Tetragonal Sr4PdAu7Sn2Ge6 from first principles

Sr4PdAu7Sn2Ge6 was built from Sr2Pd4SnGe3 (P-4m2) by replacing 87.5% of the Pd by Au in an ordered pattern.

How was it computed?
The geometry is from r2SCAN (our DFT code, 500 eV cutoff) under symmetry constraints. Single-point runs followed with the hybrid HSE06 (our DFT code). Values from PBEsol (our DFT code) follow a separate relaxation.

Computing times, on virtual CPUs of a shared AMD EPYC server
Method | k-points | One run
r2SCAN (our DFT code) | 6×6×6 | 3.3 min on 2 CPUs
r2SCAN (VASP) | 6×6×6 | not given
PBEsol (our DFT code) | 6×6×6 | 2.5 min on 2 CPUs
HSE06 (our DFT code) | 6×6×6 | 2.1 min on 16 CPUs
One run is the wall time to compute the 20-atom cell from scratch, at fixed geometry with those k-points, plus any analysis of its bands, orbitals and charges, which differs between methods.

HSE06 tends to make a metal's bands too wide and its moments too large, so a GGA is often nearer to measurement. The density of states is a broadened average over interpolated bands, and can be 20% or more from the value at the Fermi level itself.

Where are the atoms?
The crystal is tetragonal (I-42m). Its primitive cell in fractional coordinates:
a, b, c = 6.373, 6.373, 11.798 Å; α, β, γ = 105.67°, 105.67°, 90°
Ge 0.25 0.25 0.5
Ge 0.75 0.75 0.5
Ge 0.6823 0.1823 0.8788
Ge 0.1965 0.6965 0.8788
Ge 0.8035 0.8177 0.1212
Ge 0.3177 0.3035 0.1212
Sr 0.3669 0.8669 0.2373
Sr 0.8705 0.3705 0.2373
Sr 0.1295 0.1331 0.7627
Sr 0.6331 0.6295 0.7627
Au 0 0 0
Au 0.5 0.5 0
Au 0 0.5 0
Au 0.5732 0.0732 0.6466
Au 0.0734 0.5734 0.6466
Au 0.9266 0.9268 0.3534
Au 0.4268 0.4266 0.3534
Pd 0.5 0 0
Sn 0.2499 0.7499 0.4999
Sn 0.7501 0.2501 0.5001

What does the calculation predict?
Property | Method and value
Formation energy (eV/atom) | r2SCAN gives −0.552, PBEsol gives −0.571
Volume per atom (Å³) | r2SCAN gives 22.14, PBEsol gives 21.65
Density of states within 0.4 eV of E_F (states/eV per atom) | r2SCAN gives 0.41, HSE06 gives 0.36, PBEsol gives 0.42

It has no band gap in r2SCAN. It has none in HSE06 either.

What is known of its stability?
At 0 K, the machine-learned potential PET-OMAD-S finds no imaginary vibration in a supercell of 80 atoms.